Relaxed structures: Ca2Ag3AlSn4

One point defect at a time was put into Ca2Ag3AlSn4: Ca vacancy; Ag vacancy (5-fold site); Ag interstitial. The perfect cell has 30 atoms. Its lattice was held, and the atoms relaxed.

Ca2Ag3AlSn4 (P-4m2), relaxed in r2SCAN:
{"group": "P-4m2", "cell": {"a": 4.422, "c": 12.327}, "sites": [["Ag", "1a", 0, 0, 0], ["Ag", "2g", 0, 0.5, 0.3537], ["Al", "1b", 0.5, 0.5, 0], ["Ca", "2g", 0, 0.5, 0.7496], ["Sn", "1c", 0.5, 0.5, 0.5], ["Sn", "1d", 0, 0, 0.5], ["Sn", "2g", 0, 0.5, 0.138]]}

Ca2Ag3AlSn4 (P-4m2), relaxed in PBEsol:
{"group": "P-4m2", "cell": {"a": 4.383, "c": 12.244}, "sites": [["Ag", "1a", 0, 0, 0], ["Ag", "2g", 0, 0.5, 0.3541], ["Al", "1b", 0.5, 0.5, 0], ["Ca", "2g", 0, 0.5, 0.7506], ["Sn", "1c", 0.5, 0.5, 0.5], ["Sn", "1d", 0, 0, 0.5], ["Sn", "2g", 0, 0.5, 0.1388]]}

Ca2Ag3AlSn4 (P-4m2), relaxed in r2SCAN+rVV10:
{"group": "P-4m2", "cell": {"a": 4.399, "c": 12.275}, "sites": [["Ag", "1a", 0, 0, 0], ["Ag", "2g", 0, 0.5, 0.3539], ["Al", "1b", 0.5, 0.5, 0], ["Ca", "2g", 0, 0.5, 0.7493], ["Sn", "1c", 0.5, 0.5, 0.5], ["Sn", "1d", 0, 0, 0.5], ["Sn", "2g", 0, 0.5, 0.1383]]}

A neutral Ca vacancy in Ca2Ag3AlSn4 (P-4m2), 30-atom cell, relaxed in r2SCAN:
29
Lattice="4.422 4.422 0 -8.844 4.422 0 0 0 12.3275" pbc="T T T"
Al -2.202 2.191 0.012
Al 2.202 2.231 0.012
Al -2.211 6.633 0.015
Ag -4.422 4.422 0.092
Sn -6.732 4.447 1.705
Sn -2.112 4.397 1.705
Sn 2.211 4.422 1.724
Ca -4.375 2.223 3.052
Ca -4.469 6.621 3.052
Ag -6.61 4.348 4.359
Ag 2.211 4.422 4.368
Ag -2.234 4.496 4.359
Sn -2.197 2.228 6.126
Sn -6.646 6.616 6.126
Sn -4.422 4.422 6.189
Sn 0.002 4.43 6.155
Sn -2.211 6.633 6.236
Sn -4.424 8.836 6.155
Ag -4.362 2.199 7.974
Ag 0 2.211 7.96
Ag -4.482 6.645 7.974
Ca -6.663 4.409 9.254
Ca -2.181 4.435 9.254
Ca 2.211 4.422 9.262
Sn 0 2.211 10.624
Sn -4.418 2.274 10.628
Sn -4.426 6.57 10.628
Ag 4.373 4.383 12.267
Ag 0.049 4.461 12.267

A neutral Ca vacancy in Ca2Ag3AlSn4 (P-4m2), 30-atom cell, relaxed in PBEsol:
29
Lattice="4.3828 4.3828 0 -8.7657 4.3828 0 0 0 12.2436" pbc="T T T"
Al -2.191 2.165 0.006
Al 2.191 2.218 0.006
Al -2.191 6.574 0.026
Ag -4.383 4.383 0.111
Sn -2.072 4.344 1.704
Sn -6.694 4.422 1.704
Sn 2.191 4.383 1.731
Ca -4.344 2.217 3.013
Ca -4.421 6.549 3.013
Ag -6.549 4.299 4.334
Ag 2.191 4.383 4.349
Ag -2.216 4.467 4.334
Sn -2.175 2.213 6.077
Sn -4.383 4.383 6.145
Sn 0.003 4.393 6.111
Sn -6.591 6.553 6.077
Sn -4.386 8.756 6.111
Sn -2.191 6.574 6.204
Ag -4.316 2.18 7.915
Ag 0 2.191 7.901
Ag -4.45 6.585 7.915
Ca -6.614 4.37 9.194
Ca -2.152 4.396 9.194
Ca 2.191 4.383 9.216
Sn 0 2.191 10.545
Sn -4.386 2.27 10.545
Sn -4.38 6.495 10.545
Ag 4.322 4.333 12.175
Ag 0.061 4.432 12.175

A neutral Ca vacancy in Ca2Ag3AlSn4 (P-4m2), 30-atom cell, relaxed in r2SCAN+rVV10:
29
Lattice="4.3989 4.3989 0 -8.7978 4.3989 0 0 0 12.2755" pbc="T T T"
Al -2.191 2.18 0.011
Al 2.191 2.219 0.011
Al -2.199 6.598 0.017
Ag -4.399 4.399 0.104
Sn -6.708 4.428 1.703
Sn -2.09 4.37 1.703
Sn 2.199 4.399 1.723
Ca -4.353 2.217 3.044
Ca -4.445 6.581 3.044
Ag -6.582 4.324 4.344
Ag -2.216 4.473 4.344
Ag 2.199 4.399 4.352
Sn -2.183 2.217 6.097
Sn 0.005 4.408 6.13
Sn -6.614 6.58 6.097
Sn -4.403 8.789 6.13
Sn -4.399 4.399 6.157
Sn -2.199 6.598 6.212
Ag -4.336 2.191 7.938
Ag 0 2.199 7.925
Ag -4.462 6.607 7.938
Ca -6.632 4.384 9.208
Ca -2.166 4.414 9.208
Ca 2.199 4.399 9.22
Sn 0 2.199 10.575
Sn -4.395 2.269 10.579
Sn -4.402 6.529 10.579
Ag 0.054 4.441 12.21
Ag 4.345 4.357 12.21

A neutral Ag vacancy (5-fold site) in Ca2Ag3AlSn4 (P-4m2), 30-atom cell, relaxed in r2SCAN:
29
Lattice="4.422 4.422 0 -8.844 4.422 0 0 0 12.3275" pbc="T T T"
Ag -4.422 4.422 0.01
Al -2.211 6.633 0.012
Sn -6.646 4.43 1.698
Sn -2.198 4.414 1.698
Sn 2.211 4.422 1.678
Ca -4.41 2.206 3.124
Ca 0 2.211 3.094
Ca -4.434 6.638 3.124
Ag -2.182 4.391 4.372
Ag 2.211 4.422 4.379
Ag -6.662 4.453 4.372
Sn -4.422 4.422 6.157
Sn -2.211 6.633 6.154
Sn -0.001 0.069 6.258
Sn -2.132 2.214 6.264
Sn 2.132 2.208 6.264
Sn 0.001 4.353 6.258
Ag -4.43 6.646 7.992
Ag 0.008 6.62 7.992
Ca -6.61 4.411 9.236
Ca -2.234 4.433 9.236
Ca 2.211 4.422 9.179
Sn 0 2.211 10.289
Sn 0.028 6.592 10.679
Sn -4.45 6.674 10.679
Ag 0.009 0.199 12.276
Al -2.078 2.207 12.263
Al 2.078 2.215 12.263
Ag -0.009 4.223 12.276

A neutral Ag vacancy (5-fold site) in Ca2Ag3AlSn4 (P-4m2), 30-atom cell, relaxed in PBEsol:
29
Lattice="4.3828 4.3828 0 -8.7657 4.3828 0 0 0 12.2436" pbc="T T T"
Ag -4.383 4.383 0.016
Al -2.191 6.574 0.014
Sn -6.595 4.397 1.694
Sn -2.171 4.369 1.694
Sn 2.191 4.383 1.666
Ca -4.373 2.193 3.098
Ca 0 2.191 3.067
Ca -4.392 6.573 3.098
Ag -2.149 4.347 4.351
Ag -6.617 4.418 4.351
Ag 2.191 4.383 4.351
Sn -4.383 4.383 6.11
Sn -2.191 6.574 6.113
Sn -0.007 0.067 6.235
Sn -2.116 2.191 6.234
Sn 2.116 2.192 6.234
Sn 0.007 4.315 6.235
Ag -4.385 6.577 7.94
Ag 0.002 6.572 7.94
Ca 2.191 4.383 9.134
Ca -6.535 4.351 9.204
Ca -2.231 4.415 9.204
Sn 0 2.191 10.136
Sn 0.039 6.529 10.606
Sn -4.421 6.619 10.606
Ag 0.009 0.21 12.168
Al -2.029 2.188 12.162
Al 2.029 2.195 12.162
Ag -0.009 4.173 12.168

A neutral Ag vacancy (5-fold site) in Ca2Ag3AlSn4 (P-4m2), 30-atom cell, relaxed in r2SCAN+rVV10:
29
Lattice="4.3989 4.3989 0 -8.7978 4.3989 0 0 0 12.2755" pbc="T T T"
Ag -4.399 4.399 0.015
Al -2.199 6.598 0.013
Sn -6.615 4.409 1.695
Sn -2.183 4.388 1.695
Sn 2.199 4.399 1.675
Ca -4.389 2.197 3.116
Ca 0 2.199 3.09
Ca -4.409 6.601 3.116
Ag -6.634 4.432 4.357
Ag -2.164 4.366 4.357
Ag 2.199 4.399 4.365
Sn -4.399 4.399 6.126
Sn -2.199 6.598 6.125
Sn -0.001 0.072 6.243
Sn -2.122 2.202 6.243
Sn 2.122 2.197 6.243
Sn 0.001 4.327 6.243
Ag -4.402 6.606 7.957
Ag 0.004 6.591 7.957
Ca 2.199 4.399 9.134
Ca -6.576 4.386 9.191
Ca -2.222 4.412 9.191
Sn 0 2.199 10.227
Sn -4.427 6.637 10.63
Sn 0.028 6.56 10.63
Ag 0.007 0.196 12.217
Al -2.065 2.195 12.208
Al 2.065 2.204 12.208
Ag -0.007 4.203 12.217

A neutral Ag interstitial in Ca2Ag3AlSn4 (P-4m2), 30-atom cell, relaxed in r2SCAN:
31
Lattice="4.422 4.422 0 -8.844 4.422 0 0 0 12.3275" pbc="T T T"
Al -2.243 2.364 0.018
Ag -8.683 4.409 0.012
Ag -0.161 4.435 0.012
Al -6.601 6.48 0.018
Sn 2.211 4.422 1.536
Sn -6.572 4.36 1.745
Sn -2.272 4.484 1.745
Ca 0 2.211 2.922
Ca 0.074 6.549 2.923
Ca -4.496 6.717 2.923
Ag 2.211 4.422 4.214
Ag -6.283 4.083 4.347
Ag -2.561 4.761 4.347
Sn -2.208 2.348 5.868
Sn -8.708 4.422 5.862
Sn -0.136 4.422 5.862
Sn -6.636 6.496 5.868
Sn -4.422 4.422 6.435
Sn -2.211 6.633 6.429
Ag 2.211 4.422 7.416
Ag 0 2.211 7.875
Ag 0.228 6.406 7.963
Ag -4.65 6.86 7.963
Ca -6.638 4.428 9.283
Ca -2.206 4.416 9.283
Ca 2.211 4.422 10.204
Sn -4.451 2.234 10.608
Sn 0 2.211 10.624
Sn -4.393 6.61 10.608
Ag -4.422 4.422 12.302
Al -2.211 6.633 12.306

A neutral Ag interstitial in Ca2Ag3AlSn4 (P-4m2), 30-atom cell, relaxed in PBEsol:
31
Lattice="4.3828 4.3828 0 -8.7657 4.3828 0 0 0 12.2436" pbc="T T T"
Al -2.222 2.363 0.011
Ag -8.593 4.37 0.007
Ag -0.172 4.395 0.007
Al -6.543 6.403 0.011
Sn 2.191 4.383 1.507
Sn -6.516 4.319 1.766
Sn -2.25 4.447 1.766
Ca 0 2.191 2.873
Ca 0.082 6.489 2.876
Ca -4.465 6.66 2.876
Ag 2.191 4.383 4.167
Ag -6.199 4.014 4.347
Ag -2.566 4.752 4.347
Sn -2.193 2.323 5.806
Sn -8.636 4.374 5.8
Sn -0.129 4.392 5.8
Sn -6.573 6.442 5.806
Sn -4.383 4.383 6.439
Sn -2.191 6.574 6.439
Ag 2.191 4.383 7.371
Ag 0 2.191 7.791
Ag 0.244 6.337 7.91
Ag -4.626 6.811 7.91
Ca -6.591 4.397 9.234
Ca -2.175 4.368 9.234
Ca 2.191 4.383 10.142
Sn -4.417 2.221 10.529
Sn 0 2.191 10.528
Sn -4.348 6.545 10.529
Ag -4.383 4.383 12.236
Al -2.191 6.574 12.234

A neutral Ag interstitial in Ca2Ag3AlSn4 (P-4m2), 30-atom cell, relaxed in r2SCAN+rVV10:
31
Lattice="4.3989 4.3989 0 -8.7978 4.3989 0 0 0 12.2755" pbc="T T T"
Al -2.231 2.352 0.016
Ag -8.639 4.385 0.01
Ag -0.159 4.413 0.01
Al -6.567 6.445 0.016
Sn 2.199 4.399 1.53
Sn -6.54 4.339 1.745
Sn -2.257 4.459 1.745
Ca 0 2.199 2.919
Ca 0.075 6.513 2.914
Ca -4.474 6.683 2.914
Ag 2.199 4.399 4.195
Ag -6.235 4.059 4.335
Ag -2.562 4.739 4.335
Sn -2.198 2.335 5.839
Sn -8.661 4.397 5.83
Sn -0.136 4.401 5.83
Sn -6.6 6.463 5.839
Sn -4.399 4.399 6.425
Sn -2.199 6.598 6.41
Ag 2.199 4.399 7.386
Ag 0 2.199 7.834
Ag 0.23 6.366 7.929
Ag -4.629 6.831 7.929
Ca -6.608 4.408 9.236
Ca -2.19 4.39 9.236
Ca 2.199 4.399 10.155
Sn -4.43 2.226 10.559
Sn 0 2.199 10.571
Sn -4.368 6.571 10.559
Ag -4.399 4.399 12.256
Al -2.199 6.598 12.257
